NbWCu2Al4 (C222)

NbWCu2Al4 was derived from NbMoCu2Al4 (P-4m2; itself made from NbMoAl6 by substitution) by rearranging the Nb and Mo atoms into a pattern of space group C2, then replacing Mo by W, then rearranging the Nb and W atoms into a pattern of space group C222.

The geometry is from r2SCAN (our DFT code, 500 eV cutoff) under symmetry constraints. Single-point runs followed with the hybrid HSE06 (our DFT code). Values from PBEsol (our DFT code) follow a separate relaxation.

Computing times, on virtual CPUs of a shared AMD EPYC server
Method | k-points | One run
r2SCAN (our DFT code) | 6×6×4 | 2.5 min on 2 CPUs
r2SCAN (VASP) | 6×6×4 | not given
PBEsol (our DFT code) | 6×6×4 | 2.1 min on 2 CPUs
r2SCAN+SOC (our DFT code) | 6×6×4 | 2.9 min on 6 CPUs
HSE06 (our DFT code) | 6×6×4 | 2 min on 16 CPUs
HSE12s (our DFT code) | 6×6×4 | 1.9 min on 16 CPUs
One run is the wall time to compute the 24-atom cell from scratch, at fixed geometry with those k-points, plus any analysis of its bands, orbitals and charges, which differs between methods.

HSE06 tends to make a metal's bands too wide and its moments too large, so a GGA is often nearer to measurement. The density of states is a broadened average over interpolated bands, and can be 20% or more from the value at the Fermi level itself. The k-mesh alone can make changes of about 3% in the density of states, so its trend here is hardly resolved.

data_NbWCu2Al4
_symmetry_space_group_name_H-M 'C222'
_symmetry_Int_Tables_number 21
_cell_length_a 5.196
_cell_length_b 15.572
_cell_length_c 8.648
_cell_angle_alpha 90
_cell_angle_beta 90
_cell_angle_gamma 90
loop_
_atom_site_label
_atom_site_fract_x
_atom_site_fract_y
_atom_site_fract_z
Al1 0 0.1685 0
Al2 0 0.5 0
Al3 0 0.335 0.5
Al4 0 0 0.5
Al5 0.2618 0.0833 0.2503
Al6 0.25 0.75 0.2457
Cu1 0.25 0.25 0.244
Cu2 0.243 0.0833 0.7498
Nb1 0 0.1681 0.5
W1 0 0.5 0.5
W2 0 0.3349 0
Nb2 0 0 0

Formation energy (eV/atom): r2SCAN gives −0.113, PBEsol gives −0.098
Volume per atom (Å³): r2SCAN gives 14.58, PBEsol gives 14.44
Bulk modulus (GPa): PBEsol gives 152
Density of states within 0.4 eV of E_F (states/eV per atom): r2SCAN gives 0.56, HSE06 gives 0.42, PBEsol gives 0.60

It has no band gap in r2SCAN. It has none in HSE06 or HSE12s either.

At 0 K, PBEsol finds no imaginary vibration at the zone centre.